Relaxed structures: AgZn2Ga

In AgZn2Ga, one Zn atom in 16 was replaced by Al, Co or Cu. All runs used one cell of 32 atoms, in which the atoms and the lattice relaxed.

AgZn2Ga (P4/mmm), relaxed in r2SCAN:
{"group": "P4/mmm", "cell": {"a": 3.439, "c": 5.341}, "sites": [["Ag", "1a", 0, 0, 0], ["Ga", "1b", 0, 0, 0.5], ["Zn", "2h", 0.5, 0.5, 0.2527]]}

AgZn2Ga (P4/mmm), relaxed in PBEsol:
{"group": "P4/mmm", "cell": {"a": 3.393, "c": 5.36}, "sites": [["Ag", "1a", 0, 0, 0], ["Ga", "1b", 0, 0, 0.5], ["Zn", "2h", 0.5, 0.5, 0.2523]]}

AgZn2Ga (P4/mmm), relaxed in HSE06:
{"group": "P4/mmm", "cell": {"a": 3.445, "c": 5.489}, "sites": [["Ag", "1a", 0, 0, 0], ["Ga", "1b", 0, 0, 0.5], ["Zn", "2h", 0.5, 0.5, 0.2525]]}

Al substituting for Zn in AgZn2Ga (P4/mmm), 1 in 16, relaxed in r2SCAN:
{"group": "I4mm", "cell": {"a": 9.749, "c": 10.683}, "sites": [["Ag", "8d", 0, 0.249, 0.9997], ["Ag", "8d", 0, 0.2492, 0.5], ["Al", "2a", 0, 0, 0.8734], ["Ga", "8d", 0, 0.2506, 0.2501], ["Ga", "8d", 0, 0.2538, 0.7492], ["Zn", "2a", 0, 0, 0.129], ["Zn", "2a", 0, 0, 0.3739], ["Zn", "2a", 0, 0, 0.6263], ["Zn", "4b", 0, 0.5, 0.1256], ["Zn", "4b", 0, 0.5, 0.3745], ["Zn", "8c", 0.2493, 0.2493, 0.3737], ["Zn", "8c", 0.2499, 0.2499, 0.6265]]}

Al substituting for Zn in AgZn2Ga (P4/mmm), 1 in 16, relaxed in PBEsol:
{"group": "I4mm", "cell": {"a": 9.626, "c": 10.713}, "sites": [["Ag", "8d", 0, 0.2491, 0.9997], ["Ag", "8d", 0, 0.2492, 0.5], ["Al", "2a", 0, 0, 0.8741], ["Ga", "8d", 0, 0.2504, 0.2501], ["Ga", "8d", 0, 0.2545, 0.749], ["Zn", "2a", 0, 0, 0.1292], ["Zn", "2a", 0, 0, 0.3743], ["Zn", "2a", 0, 0, 0.6269], ["Zn", "4b", 0, 0.5, 0.1252], ["Zn", "4b", 0, 0.5, 0.3749], ["Zn", "8c", 0.2494, 0.2494, 0.3738], ["Zn", "8c", 0.2499, 0.2499, 0.6263]]}

Al substituting for Zn in AgZn2Ga (P4/mmm), 1 in 16, relaxed in HSE06:
{"group": "I4mm", "cell": {"a": 9.775, "c": 10.948}, "sites": [["Ag", "8d", 0, 0.2488, 0.9994], ["Ag", "8d", 0, 0.2491, 0.5003], ["Al", "2a", 0, 0, 0.8734], ["Ga", "8d", 0, 0.2504, 0.2499], ["Ga", "8d", 0, 0.2534, 0.7495], ["Zn", "2a", 0, 0, 0.1283], ["Zn", "2a", 0, 0, 0.3738], ["Zn", "2a", 0, 0, 0.6271], ["Zn", "4b", 0, 0.5, 0.1255], ["Zn", "4b", 0, 0.5, 0.3746], ["Zn", "8c", 0.249, 0.249, 0.3737], ["Zn", "8c", 0.25, 0.25, 0.1265]]}

Co substituting for Zn in AgZn2Ga (P4/mmm), 1 in 16, relaxed in r2SCAN:
{"group": "I4mm", "cell": {"a": 9.638, "c": 10.729}, "sites": [["Ag", "8d", 0, 0.2546, 0.0015], ["Ag", "8d", 0, 0.2563, 0.5009], ["Co", "2a", 0, 0, 0.8629], ["Ga", "8d", 0, 0.2225, 0.7547], ["Ga", "8d", 0, 0.2494, 0.2509], ["Zn", "2a", 0, 0, 0.1094], ["Zn", "2a", 0, 0, 0.369], ["Zn", "2a", 0, 0, 0.6121], ["Zn", "4b", 0, 0.5, 0.1328], ["Zn", "4b", 0, 0.5, 0.3705], ["Zn", "8c", 0.2488, 0.2488, 0.8749], ["Zn", "8c", 0.2493, 0.2493, 0.6271]]}

Co substituting for Zn in AgZn2Ga (P4/mmm), 1 in 16, relaxed in PBEsol:
{"group": "I4mm", "cell": {"a": 9.556, "c": 10.686}, "sites": [["Ag", "8d", 0, 0.2545, 0.0015], ["Ag", "8d", 0, 0.2556, 0.5007], ["Co", "2a", 0, 0, 0.8632], ["Ga", "8d", 0, 0.2252, 0.7547], ["Ga", "8d", 0, 0.2489, 0.2507], ["Zn", "2a", 0, 0, 0.1088], ["Zn", "2a", 0, 0, 0.3702], ["Zn", "2a", 0, 0, 0.6138], ["Zn", "4b", 0, 0.5, 0.1322], ["Zn", "4b", 0, 0.5, 0.3708], ["Zn", "8c", 0.2487, 0.2487, 0.8752], ["Zn", "8c", 0.2494, 0.2494, 0.6266]]}

Co substituting for Zn in AgZn2Ga (P4/mmm), 1 in 16, relaxed in HSE06:
{"group": "I4mm", "cell": {"a": 9.714, "c": 10.894}, "sites": [["Ag", "8d", 0, 0.2541, 0.0014], ["Ag", "8d", 0, 0.256, 0.5008], ["Co", "2a", 0, 0, 0.8607], ["Ga", "8d", 0, 0.2212, 0.756], ["Ga", "8d", 0, 0.2484, 0.2503], ["Zn", "2a", 0, 0, 0.1061], ["Zn", "2a", 0, 0, 0.3696], ["Zn", "2a", 0, 0, 0.6125], ["Zn", "4b", 0, 0.5, 0.1329], ["Zn", "4b", 0, 0.5, 0.3707], ["Zn", "8c", 0.2485, 0.2485, 0.6272], ["Zn", "8c", 0.2494, 0.2494, 0.8754]]}

Cu substituting for Zn in AgZn2Ga (P4/mmm), 1 in 16, relaxed in r2SCAN:
{"group": "I4mm", "cell": {"a": 9.689, "c": 10.678}, "sites": [["Ag", "8d", 0, 0.2502, 0.0003], ["Ag", "8d", 0, 0.2525, 0.5005], ["Cu", "2a", 0, 0, 0.8685], ["Ga", "8d", 0, 0.2387, 0.7518], ["Ga", "8d", 0, 0.2499, 0.2503], ["Zn", "2a", 0, 0, 0.1214], ["Zn", "2a", 0, 0, 0.3723], ["Zn", "2a", 0, 0, 0.6216], ["Zn", "4b", 0, 0.5, 0.1289], ["Zn", "4b", 0, 0.5, 0.372], ["Zn", "8c", 0.2496, 0.2496, 0.874], ["Zn", "8c", 0.2499, 0.2499, 0.1267]]}

Cu substituting for Zn in AgZn2Ga (P4/mmm), 1 in 16, relaxed in PBEsol:
{"group": "I4mm", "cell": {"a": 9.598, "c": 10.651}, "sites": [["Ag", "8d", 0, 0.2505, 0.0002], ["Ag", "8d", 0, 0.2523, 0.5004], ["Cu", "2a", 0, 0, 0.8691], ["Ga", "8d", 0, 0.2397, 0.7519], ["Ga", "8d", 0, 0.2497, 0.2502], ["Zn", "2a", 0, 0, 0.1204], ["Zn", "2a", 0, 0, 0.3726], ["Zn", "2a", 0, 0, 0.6219], ["Zn", "4b", 0, 0.5, 0.1286], ["Zn", "4b", 0, 0.5, 0.3724], ["Zn", "8c", 0.2496, 0.2496, 0.8743], ["Zn", "8c", 0.2499, 0.2499, 0.1264]]}

Cu substituting for Zn in AgZn2Ga (P4/mmm), 1 in 16, relaxed in HSE06:
{"group": "I4mm", "cell": {"a": 9.672, "c": 11.027}, "sites": [["Ag", "8d", 0, 0.2501, 0], ["Ag", "8d", 0, 0.2522, 0.5004], ["Cu", "2a", 0, 0, 0.8687], ["Ga", "8d", 0, 0.2404, 0.752], ["Ga", "8d", 0, 0.2497, 0.2501], ["Zn", "2a", 0, 0, 0.1212], ["Zn", "2a", 0, 0, 0.3729], ["Zn", "2a", 0, 0, 0.6224], ["Zn", "4b", 0, 0.5, 0.1288], ["Zn", "4b", 0, 0.5, 0.3723], ["Zn", "8c", 0.2495, 0.2495, 0.8742], ["Zn", "8c", 0.2499, 0.2499, 0.1264]]}
